Tetragonal Cd3SnTe4 from first principles

This crystal was modelled from Pb3SnTe4 (P4/mmm) by replacing Pb by Cd, then rearranging the Sn and Cd atoms into a pattern of space group I4/mmm.

r2SCAN: meta-GGA DFT (VASP), gave the structure
PBE: plane-wave DFT (VASP), relaxed for itself
PET-OMAD-S: machine-learned potential, relaxed for itself

Computing times, on virtual CPUs of a shared server
Method | k-points | One run
r2SCAN (VASP) | 5×5×5 | not given
r2SCAN (GPAW) | 5×5×5 | 52 min on 8 CPUs
PBE (VASP) | 5×5×5 | not given
TPSS (VASP) | 5×5×5 | not given
PET-OMAD-S | n/a | under 1 s on 1 CPU
One run is the wall time to compute the 16-atom cell from scratch, at fixed geometry with those k-points, plus any analysis of its bands, orbitals and charges, which differs between methods.

The density of states is a broadened average over interpolated bands, and can be 20% or more from the value at the Fermi level itself.

The crystal is tetragonal (I4/mmm). Its primitive cell in POSCAR format:
Cd3SnTe4
1.0
-4.35 4.35 0
4.35 4.35 0
0 -4.35 -12.2509
Sn Cd Te
2 6 8
Direct
0.0015 0.0015 0.003
0.7485 0.7485 0.497
0.4982 0.4982 0.9964
0.625 0.125 0.25
0.125 0.625 0.25
0.2518 0.2518 0.5036
0.875 0.375 0.75
0.375 0.875 0.75
0.875 0.875 0.75
0.375 0.375 0.75
0.0005 0.5005 0.0009
0.5005 0.0005 0.0009
0.6227 0.6227 0.2453
0.1273 0.1273 0.2547
0.7495 0.2495 0.4991
0.2495 0.7495 0.4991

At 0 K, PET-OMAD-S finds no imaginary vibration in a supercell of 64 atoms.

Formation energy (eV/atom): r2SCAN gives −0.373, PBE gives −0.292, PET-OMAD-S gives −0.281
Volume per atom (Å³): r2SCAN gives 28.98, PBE gives 29.56, PET-OMAD-S gives 27.76
Bulk modulus (GPa): PET-OMAD-S gives 49
Density of states within 0.4 eV of E_F (states/eV per atom): r2SCAN gives 0.20, PBE gives 0.25

It has no band gap in r2SCAN, and the states at the Fermi level are mainly Te p and Cd s.